Relaxed structures: HfSnSe4

In a sheet of HfSnSe4, a fraction x of the Hf atoms was replaced by Zr. Every composition used one cell of 24 atoms with 4 of these sites, and the atoms and the in-plane lattice relaxed.

A sheet of Hf3ZrSn4Se16, relaxed in PBEsol (VASP):
24
Lattice="-6.6625 7.4047 0 -6.6625 -7.4047 0 0 0 16.204" pbc="T T F"
Se -5.595 -5.535 6.511
Se -8.832 -3.701 6.521
Se -5.614 -1.849 6.51
Se -8.834 0 6.525
Se -2.192 0 6.508
Se -5.614 1.849 6.51
Se -8.832 3.701 6.521
Se -5.595 5.535 6.511
Hf -6.662 -3.7 8.102
Sn -9.989 -1.852 8.109
Sn -3.336 -1.852 8.095
Hf -6.662 0 8.102
Zr 0 0 8.102
Sn -9.989 1.852 8.109
Sn -3.336 1.852 8.095
Hf -6.662 3.7 8.102
Se -7.73 -5.535 9.693
Se -4.492 -3.701 9.683
Se -7.711 -1.849 9.694
Se -11.133 0 9.696
Se -4.491 0 9.679
Se -7.711 1.849 9.694
Se -4.492 3.701 9.683
Se -7.73 5.535 9.693

A sheet of HfZrSn2Se8, relaxed in PBEsol (VASP):
24
Lattice="-6.6706 7.4121 0 -6.6706 -7.4121 0 0 0 16.2055" pbc="T T F"
Se -5.608 -5.543 6.508
Se -8.843 -3.706 6.523
Se -5.608 -1.869 6.508
Se -8.867 0 6.514
Se -2.196 0 6.514
Se -5.608 1.869 6.508
Se -8.843 3.706 6.523
Se -5.608 5.543 6.508
Hf -6.671 -3.706 8.103
Sn -10.006 -1.854 8.103
Sn -3.335 -1.854 8.103
Zr -6.671 0 8.103
Zr 0 0 8.103
Sn -10.006 1.854 8.103
Sn -3.335 1.854 8.103
Hf -6.671 3.706 8.103
Se -7.733 -5.543 9.697
Se -4.498 -3.706 9.682
Se -7.733 -1.869 9.697
Se -11.145 0 9.691
Se -4.474 0 9.691
Se -7.733 1.869 9.697
Se -4.498 3.706 9.682
Se -7.733 5.543 9.697

A sheet of HfZr3Sn4Se16, relaxed in PBEsol (VASP):
24
Lattice="-6.6789 7.4196 0 -6.6789 -7.4196 0 0 0 16.207" pbc="T T F"
Se -5.601 -5.567 6.507
Se -8.876 -3.71 6.512
Se -5.601 -1.853 6.507
Se -8.877 0.002 6.516
Se -2.199 -0.002 6.516
Se -5.623 1.873 6.505
Se -8.855 3.71 6.53
Se -5.623 5.547 6.505
Zr -6.679 -3.71 8.103
Sn -10.026 -1.855 8.094
Sn -3.332 -1.855 8.113
Zr -6.679 0 8.103
Zr 0 0 8.103
Sn -10.011 1.855 8.113
Sn -3.347 1.855 8.094
Hf -6.679 3.71 8.103
Se -7.756 -5.567 9.7
Se -4.482 -3.71 9.695
Se -7.756 -1.853 9.7
Se -11.159 -0.002 9.691
Se -4.48 0.002 9.691
Se -7.735 1.873 9.702
Se -4.502 3.71 9.677
Se -7.735 5.547 9.702
